Relaxed structures: Ge4SeTe3

A uniaxial stress strained Ge4SeTe3 along [100]. Positive strain is tensile. Indices refer to the conventional cell of the ordered crystal (Pm). The atoms and the rest of the lattice relaxed, so that the only stress is the imposed one.

Ge4SeTe3 (Pm), relaxed in r2SCAN+rVV10 (VASP):
{"group": "Pm", "cell": {"a": 4.317, "b": 4.108, "c": 11.93, "beta": 93.89}, "sites": [["Ge", "1a", 0.7811, 0, 0.1174], ["Ge", "1a", 0.8084, 0, 0.6214], ["Ge", "1b", 0.2612, 0.5, 0.8573], ["Ge", "1b", 0.2915, 0.5, 0.3681], ["Se", "1b", 0.1971, 0.5, 0.6376], ["Te", "1a", 0.7048, 0, 0.881], ["Te", "1a", 0.7347, 0, 0.3842], ["Te", "1b", 0.2211, 0.5, 0.133]]}

Ge4SeTe3 (Pm), relaxed in rev-vdW-DF2 (VASP):
{"group": "Pm", "cell": {"a": 4.31, "b": 4.146, "c": 11.962, "beta": 92.79}, "sites": [["Ge", "1a", 0.7784, 0, 0.1191], ["Ge", "1a", 0.8087, 0, 0.6222], ["Ge", "1b", 0.26, 0.5, 0.8575], ["Ge", "1b", 0.2809, 0.5, 0.3702], ["Se", "1b", 0.2069, 0.5, 0.6347], ["Te", "1a", 0.71, 0, 0.8807], ["Te", "1a", 0.7311, 0, 0.3835], ["Te", "1b", 0.224, 0.5, 0.1322]]}

Ge4SeTe3 (Pm), relaxed in LDA (GPAW):
{"group": "Pm", "cell": {"a": 4.166, "b": 4.06, "c": 11.612, "beta": 91.46}, "sites": [["Ge", "1a", 0.7753, 0, 0.1216], ["Ge", "1a", 0.8046, 0, 0.6235], ["Ge", "1b", 0.2572, 0.5, 0.859], ["Ge", "1b", 0.2711, 0.5, 0.3731], ["Se", "1b", 0.2136, 0.5, 0.6314], ["Te", "1a", 0.7174, 0, 0.8795], ["Te", "1a", 0.7314, 0, 0.3818], ["Te", "1b", 0.2295, 0.5, 0.1302]]}

Ge4SeTe3 (Pm), -1.6% uniaxial strain along [100], relaxed in r2SCAN+rVV10 (VASP):
{"group": "Pm", "cell": {"a": 4.246, "b": 4.135, "c": 11.929, "beta": 93.67}, "sites": [["Ge", "1a", 0.7782, 0, 0.1168], ["Ge", "1a", 0.8057, 0, 0.6211], ["Ge", "1b", 0.2579, 0.5, 0.8567], ["Ge", "1b", 0.2873, 0.5, 0.368], ["Se", "1b", 0.2006, 0.5, 0.6377], ["Te", "1a", 0.708, 0, 0.8814], ["Te", "1a", 0.7378, 0, 0.385], ["Te", "1b", 0.2244, 0.5, 0.1334]]}

Ge4SeTe3 (Pm), -1.6% uniaxial strain along [100], relaxed in rev-vdW-DF2 (VASP):
{"group": "Pm", "cell": {"a": 4.241, "b": 4.175, "c": 11.97, "beta": 92.66}, "sites": [["Ge", "1a", 0.7743, 0, 0.1183], ["Ge", "1a", 0.8066, 0, 0.6218], ["Ge", "1b", 0.256, 0.5, 0.8567], ["Ge", "1b", 0.277, 0.5, 0.3697], ["Se", "1b", 0.2111, 0.5, 0.635], ["Te", "1a", 0.7132, 0, 0.8813], ["Te", "1a", 0.7349, 0, 0.3844], ["Te", "1b", 0.227, 0.5, 0.1328]]}

Ge4SeTe3 (Pm), -1.6% uniaxial strain along [100], relaxed in LDA (GPAW):
{"group": "Pm", "cell": {"a": 4.097, "b": 4.092, "c": 11.622, "beta": 91.42}, "sites": [["Ge", "1a", 0.7724, 0, 0.1208], ["Ge", "1a", 0.8005, 0, 0.6231], ["Ge", "1b", 0.2532, 0.5, 0.8581], ["Ge", "1b", 0.2678, 0.5, 0.3724], ["Se", "1b", 0.217, 0.5, 0.6319], ["Te", "1a", 0.7206, 0, 0.8802], ["Te", "1a", 0.7355, 0, 0.3828], ["Te", "1b", 0.233, 0.5, 0.1308]]}

Ge4SeTe3 (Pm), -0.8% uniaxial strain along [100], relaxed in r2SCAN+rVV10 (VASP):
{"group": "Pm", "cell": {"a": 4.281, "b": 4.121, "c": 11.93, "beta": 93.78}, "sites": [["Ge", "1a", 0.7793, 0, 0.117], ["Ge", "1a", 0.8065, 0, 0.6212], ["Ge", "1b", 0.2595, 0.5, 0.8569], ["Ge", "1b", 0.2894, 0.5, 0.368], ["Se", "1b", 0.1991, 0.5, 0.6377], ["Te", "1a", 0.7067, 0, 0.8812], ["Te", "1a", 0.7366, 0, 0.3847], ["Te", "1b", 0.2228, 0.5, 0.1333]]}

Ge4SeTe3 (Pm), -0.8% uniaxial strain along [100], relaxed in rev-vdW-DF2 (VASP):
{"group": "Pm", "cell": {"a": 4.275, "b": 4.16, "c": 11.967, "beta": 92.75}, "sites": [["Ge", "1a", 0.7761, 0, 0.1186], ["Ge", "1a", 0.8076, 0, 0.622], ["Ge", "1b", 0.2578, 0.5, 0.8571], ["Ge", "1b", 0.2791, 0.5, 0.3699], ["Se", "1b", 0.209, 0.5, 0.6349], ["Te", "1a", 0.7116, 0, 0.881], ["Te", "1a", 0.7332, 0, 0.384], ["Te", "1b", 0.2254, 0.5, 0.1325]]}

Ge4SeTe3 (Pm), -0.8% uniaxial strain along [100], relaxed in LDA (GPAW):
{"group": "Pm", "cell": {"a": 4.131, "b": 4.076, "c": 11.618, "beta": 91.43}, "sites": [["Ge", "1a", 0.7739, 0, 0.1212], ["Ge", "1a", 0.8024, 0, 0.6233], ["Ge", "1b", 0.2553, 0.5, 0.8585], ["Ge", "1b", 0.2696, 0.5, 0.3728], ["Se", "1b", 0.2152, 0.5, 0.6316], ["Te", "1a", 0.719, 0, 0.8799], ["Te", "1a", 0.7334, 0, 0.3823], ["Te", "1b", 0.2312, 0.5, 0.1305]]}

Ge4SeTe3 (Pm), +0.8% uniaxial strain along [100], relaxed in r2SCAN+rVV10 (VASP):
{"group": "Pm", "cell": {"a": 4.348, "b": 4.104, "c": 12.0, "beta": 91.98}, "sites": [["Ge", "1a", 0.6803, 0, 0.1147], ["Ge", "1a", 0.8378, 0, 0.6196], ["Ge", "1b", 0.245, 0.5, 0.8555], ["Ge", "1b", 0.2643, 0.5, 0.3651], ["Se", "1b", 0.2224, 0.5, 0.6414], ["Te", "1a", 0.6898, 0, 0.8825], ["Te", "1a", 0.8221, 0, 0.3863], ["Te", "1b", 0.2383, 0.5, 0.135]]}

Ge4SeTe3 (Pm), +0.8% uniaxial strain along [100], relaxed in rev-vdW-DF2 (VASP):
{"group": "Pm", "cell": {"a": 4.344, "b": 4.131, "c": 12.037, "beta": 91.5}, "sites": [["Ge", "1a", 0.6977, 0, 0.1159], ["Ge", "1a", 0.8294, 0, 0.6207], ["Ge", "1b", 0.2463, 0.5, 0.8557], ["Ge", "1b", 0.26, 0.5, 0.3667], ["Se", "1b", 0.2282, 0.5, 0.6384], ["Te", "1a", 0.7037, 0, 0.8822], ["Te", "1a", 0.7966, 0, 0.386], ["Te", "1b", 0.2381, 0.5, 0.1343]]}

Ge4SeTe3 (Pm), +0.8% uniaxial strain along [100], relaxed in LDA (GPAW):
{"group": "Pm", "cell": {"a": 4.197, "b": 4.046, "c": 11.611, "beta": 91.48}, "sites": [["Ge", "1a", 0.7766, 0, 0.1219], ["Ge", "1a", 0.8062, 0, 0.6238], ["Ge", "1b", 0.259, 0.5, 0.8593], ["Ge", "1b", 0.2729, 0.5, 0.3733], ["Se", "1b", 0.2119, 0.5, 0.6312], ["Te", "1a", 0.7158, 0, 0.8792], ["Te", "1a", 0.7297, 0, 0.3814], ["Te", "1b", 0.2279, 0.5, 0.13]]}

Ge4SeTe3 (Pm), +1.6% uniaxial strain along [100], relaxed in r2SCAN+rVV10 (VASP):
{"group": "Pm", "cell": {"a": 4.383, "b": 4.094, "c": 12.006, "beta": 92.05}, "sites": [["Ge", "1a", 0.676, 0, 0.1147], ["Ge", "1a", 0.8401, 0, 0.6194], ["Ge", "1b", 0.2457, 0.5, 0.8556], ["Ge", "1b", 0.265, 0.5, 0.365], ["Se", "1b", 0.2217, 0.5, 0.6417], ["Te", "1a", 0.6863, 0, 0.8825], ["Te", "1a", 0.8267, 0, 0.386], ["Te", "1b", 0.2385, 0.5, 0.1351]]}

Ge4SeTe3 (Pm), +1.6% uniaxial strain along [100], relaxed in rev-vdW-DF2 (VASP):
{"group": "Pm", "cell": {"a": 4.378, "b": 4.12, "c": 12.044, "beta": 91.52}, "sites": [["Ge", "1a", 0.6917, 0, 0.116], ["Ge", "1a", 0.8336, 0, 0.6207], ["Ge", "1b", 0.2466, 0.5, 0.8559], ["Ge", "1b", 0.2582, 0.5, 0.3666], ["Se", "1b", 0.2284, 0.5, 0.6387], ["Te", "1a", 0.7001, 0, 0.8821], ["Te", "1a", 0.803, 0, 0.3857], ["Te", "1b", 0.2384, 0.5, 0.1343]]}

Ge4SeTe3 (Pm), +1.6% uniaxial strain along [100], relaxed in LDA (GPAW):
{"group": "Pm", "cell": {"a": 4.23, "b": 4.032, "c": 11.606, "beta": 91.49}, "sites": [["Ge", "1a", 0.7778, 0, 0.1223], ["Ge", "1a", 0.8079, 0, 0.6239], ["Ge", "1b", 0.2611, 0.5, 0.8598], ["Ge", "1b", 0.2743, 0.5, 0.3737], ["Se", "1b", 0.2105, 0.5, 0.6309], ["Te", "1a", 0.7144, 0, 0.8789], ["Te", "1a", 0.7279, 0, 0.3809], ["Te", "1b", 0.2261, 0.5, 0.1296]]}

Ge4SeTe3 (Pm), +1.6% uniaxial strain along [100], other dimensions held, relaxed in r2SCAN+rVV10 (VASP):
{"group": "Pm", "cell": {"a": 4.384, "b": 4.109, "c": 11.927, "beta": 93.87}, "sites": [["Ge", "1a", 0.7847, 0, 0.1181], ["Ge", "1a", 0.8125, 0, 0.6218], ["Ge", "1b", 0.2648, 0.5, 0.8577], ["Ge", "1b", 0.2939, 0.5, 0.3685], ["Se", "1b", 0.1947, 0.5, 0.6372], ["Te", "1a", 0.702, 0, 0.8806], ["Te", "1a", 0.7298, 0, 0.3835], ["Te", "1b", 0.2177, 0.5, 0.1326]]}

Ge4SeTe3 (Pm), +1.6% uniaxial strain along [100], other dimensions held, relaxed in rev-vdW-DF2 (VASP):
{"group": "Pm", "cell": {"a": 4.379, "b": 4.146, "c": 11.962, "beta": 92.79}, "sites": [["Ge", "1a", 0.782, 0, 0.1199], ["Ge", "1a", 0.8134, 0, 0.6227], ["Ge", "1b", 0.264, 0.5, 0.858], ["Ge", "1b", 0.2839, 0.5, 0.3708], ["Se", "1b", 0.204, 0.5, 0.6342], ["Te", "1a", 0.7064, 0, 0.8801], ["Te", "1a", 0.7258, 0, 0.3826], ["Te", "1b", 0.2205, 0.5, 0.1318]]}

Ge4SeTe3 (Pm), +1.6% uniaxial strain along [100], other dimensions held, relaxed in LDA (GPAW):
{"group": "Pm", "cell": {"a": 4.231, "b": 4.06, "c": 11.621, "beta": 91.54}, "sites": [["Ge", "1a", 0.7783, 0, 0.1221], ["Ge", "1a", 0.8088, 0, 0.6238], ["Ge", "1b", 0.2612, 0.5, 0.8596], ["Ge", "1b", 0.2752, 0.5, 0.3736], ["Se", "1b", 0.2096, 0.5, 0.6312], ["Te", "1a", 0.7137, 0, 0.8788], ["Te", "1a", 0.7275, 0, 0.381], ["Te", "1b", 0.2256, 0.5, 0.1298]]}
